MgHfO3 (R32)

MgHfO3 was modelled from ZnSnO3 (R32; itself made from In2O3 by substitution) by replacing Zn by Mg, then replacing Sn by Hf.

VASP relaxed the cell in PBEsol, with PBE PAW potentials (O, Mg, Hf_pv), a 520 eV cutoff, Gaussian smearing of 0.02 eV. That geometry also served for the hybrid PBE0@PBE (GPAW) and r2SCAN (VASP). A copy was also relaxed with the machine-learned potential MACE-MPA-0+D3(BJ).

Computing times, on virtual CPUs of a shared server
Method | k-points | One run
PBEsol (VASP) | 6×6×6 | not given
r2SCAN (VASP) | 6×6×6 | not given
PBE0@PBE (GPAW) | 3×3×3 | 2.1 min on 2 CPUs
MACE-MPA-0+D3(BJ) | n/a | under 1 s on 1 CPU
One run is the wall time to compute the 10-atom cell from scratch, at fixed geometry with those k-points, plus any analysis of its bands, orbitals and charges, which differs between methods.

Trigonal, R32 (No. 155, hexagonal axes), with a = 5.257 Å, c = 14.224 Å
O 9e (0, 0.7072, 1/2), 9d (0, 0.3064, 0)
Mg 6c (0, 0, 0.1072)
Hf 6c (0, 0, 0.3967)

Hf has 6 O at 2.04 to 2.13 Å; Mg has 6 O at 2.05 to 2.22 Å.

Property | Method and value
Band gap (eV) | PBEsol gives 4.70, PBE0@PBE gives 7.34, r2SCAN gives 5.36
Formation energy (eV/atom) | PBEsol gives −3.274, MACE-MPA-0+D3(BJ) gives −3.397
Volume per atom (Å³) | PBEsol gives 11.35, MACE-MPA-0+D3(BJ) gives 11.52
Mean static permittivity | PBEsol gives 15.0
Bulk modulus (GPa) | PBEsol gives 166, MACE-MPA-0+D3(BJ) gives 157
Harmonic-mean electron mass (m_e) | PBEsol gives 0.723
Mean electronic permittivity | PBEsol gives 4.01
Shear modulus (GPa) | PBEsol gives 78, MACE-MPA-0+D3(BJ) gives 78
Debye temperature from elasticity (K) | PBEsol gives 481, MACE-MPA-0+D3(BJ) gives 482

In PBEsol the gap is direct; the valence edge is mainly O p.

At 0 K, PBEsol finds no imaginary vibration at the zone centre.